Relaxed structures: Ge2SiN4

A uniaxial stress strained Ge2SiN4 along [100]. Positive strain is tensile. The atoms and the rest of the lattice relaxed, so that the only stress is the imposed one.

Ge2SiN4 (I-42d), -3% uniaxial strain along [100], relaxed in PBE (VASP):
{"group": "I2_12_12_1", "cell": {"a": 6.583, "b": 6.727, "c": 6.859}, "sites": [["Ge", "4a", 0.1154, 0, 0.75], ["Ge", "4c", 0, 0.25, 0.3684], ["N", "8d", 0.0367, 0.4744, 0.5234], ["N", "8d", 0.228, 0.2265, 0.21], ["Si", "4b", 0.25, 0.3731, 0]]}

Ge2SiN4 (I-42d), -1.5% uniaxial strain along [100], relaxed in PBE (VASP):
{"group": "I2_12_12_1", "cell": {"a": 6.685, "b": 6.693, "c": 6.824}, "sites": [["Ge", "4a", 0.1157, 0, 0.75], ["Ge", "4c", 0, 0.25, 0.3671], ["N", "8d", 0.0382, 0.4746, 0.5241], ["N", "8d", 0.2266, 0.2256, 0.2102], ["Si", "4b", 0.25, 0.374, 0]]}

Ge2SiN4 (I-42d), +1.5% uniaxial strain along [100], relaxed in PBE (VASP):
{"group": "I2_12_12_1", "cell": {"a": 6.626, "b": 6.75, "c": 6.889}, "sites": [["Ge", "4b", 0.25, 0.3644, 0], ["Ge", "4c", 0, 0.25, 0.384], ["N", "8d", 0.0246, 0.4751, 0.5405], ["N", "8d", 0.2245, 0.211, 0.2245], ["Si", "4a", 0.1239, 0, 0.75]]}

Ge2SiN4 (I-42d), +3% uniaxial strain along [100], relaxed in PBE (VASP):
{"group": "I2_12_12_1", "cell": {"a": 6.592, "b": 6.714, "c": 6.991}, "sites": [["Ge", "4b", 0.25, 0.3629, 0], ["Ge", "4c", 0, 0.25, 0.3839], ["N", "8d", 0.0241, 0.475, 0.5413], ["N", "8d", 0.2242, 0.2114, 0.2237], ["Si", "4a", 0.1227, 0, 0.75]]}

Ge2SiN4 (I-42d), +3% uniaxial strain along [100], other dimensions held, relaxed in PBE (VASP):
{"group": "I2_12_12_1", "cell": {"a": 6.66, "b": 6.787, "c": 6.991}, "sites": [["Ge", "4b", 0.25, 0.364, 0], ["Ge", "4c", 0, 0.25, 0.3837], ["N", "8d", 0.0255, 0.4738, 0.5421], ["N", "8d", 0.2232, 0.2098, 0.2228], ["Si", "4a", 0.1235, 0, 0.75]]}
